Relaxed structures: SiSn

Biaxial strain was applied to SiSn in the (0001) plane. Positive strain is tensile. The atoms and the rest of the lattice relaxed, so that the only stress is the imposed one.

SiSn (P63mc), -0.5% biaxial strain in the (0001) plane, relaxed in PBE (Quantum ESPRESSO) (doubtful):
{"group": "P6_3mc", "cell": {"a": 4.255, "c": 7.054}, "sites": [["Si", "2b", "1/3", "2/3", 0.3747], ["Sn", "2b", "1/3", "2/3", 0.0013]]}

SiSn (P63mc), +0.5% biaxial strain in the (0001) plane, relaxed in PBE (Quantum ESPRESSO) (doubtful):
{"group": "P6_3mc", "cell": {"a": 4.297, "c": 7.029}, "sites": [["Si", "2b", "1/3", "2/3", 0.3757], ["Sn", "2b", "1/3", "2/3", 0.0003]]}

SiSn (P63mc), +1% biaxial strain in the (0001) plane, relaxed in PBE (Quantum ESPRESSO) (doubtful):
{"group": "P6_3mc", "cell": {"a": 4.319, "c": 7.012}, "sites": [["Si", "2b", "1/3", "2/3", 0.3762], ["Sn", "2b", "1/3", "2/3", 0.9998]]}

SiSn (P63mc), +1% biaxial strain in the (0001) plane, other dimensions held, relaxed in PBE (Quantum ESPRESSO) (doubtful):
{"group": "P6_3mc", "cell": {"a": 4.319, "c": 7.042}, "sites": [["Si", "2b", "1/3", "2/3", 0.3759], ["Sn", "2b", "1/3", "2/3", 0.0001]]}
